Ga6Al2N5Sb3 (R3m)

This crystal was built from Ga6Al2P5Sb3 (R3m; itself made from GaP by substitution) by replacing P by N.

r2SCAN: meta-GGA DFT (VASP), gave the structure
PBEsol: plane-wave DFT (VASP), relaxed for itself
PET-OMAD-S: machine-learned potential, relaxed for itself

Computing times, on virtual CPUs of a shared AMD EPYC server
Method | k-points | One run
r2SCAN (VASP) | 9×9×9 | 4.2 min on 16 CPUs
PBEsol (VASP) | 9×9×9 | 3.2 min on 12 CPUs
HSE06 (VASP) | 5×5×5 | 3.8 h on 16 CPUs
PET-OMAD-S | n/a | under 1 s on 1 CPU
One run is the wall time to compute the 16-atom cell from scratch, at fixed geometry with those k-points, plus any analysis of its bands, orbitals and charges, which differs between methods.

An atom moved by 1.7 Å as the cell relaxed, so its bonds may not be those that it was built with. The cell's proportions changed by 46% as it relaxed. A machine-learned potential finds that this structure, once disturbed, distorts and gains at least 28 meV per atom. The density of states is a broadened average over interpolated bands, and can be 20% or more from the value at the Fermi level itself.

The crystal is trigonal, R3m (No. 160, hexagonal axes), with a = 3.165 Å, c = 94.541 Å. Its sites are Al 3a (0, 0, 0.6004), 3a (0, 0, 0.1185); N 3a (0, 0, 0.5804), 3a (0, 0, 0.2194), 3a (0, 0, 0.8584), 3a (0, 0, 0.0986), 3a (0, 0, 0.3375); Ga 3a (0, 0, 0.9972), 3a (0, 0, 0.2399), 3a (0, 0, 0.8789), 3a (0, 0, 0.5177), 3a (0, 0, 0.7577), 3a (0, 0, 0.3586); Sb 3a (0, 0, 0.9684), 3a (0, 0, 0.4892), 3a (0, 0, 0.7294).

Formation energy (eV/atom): r2SCAN gives −0.260, PBEsol gives −0.259, PET-OMAD-S gives −0.240
Volume per atom (Å³): r2SCAN gives 17.09, PBEsol gives 16.27, PET-OMAD-S gives 16.16
Density of states within 0.4 eV of E_F (states/eV per atom): r2SCAN gives 0.16, PBEsol gives 0.16

It has no band gap in r2SCAN.

At 0 K, PET-OMAD-S finds a vibration that is very soft or unstable.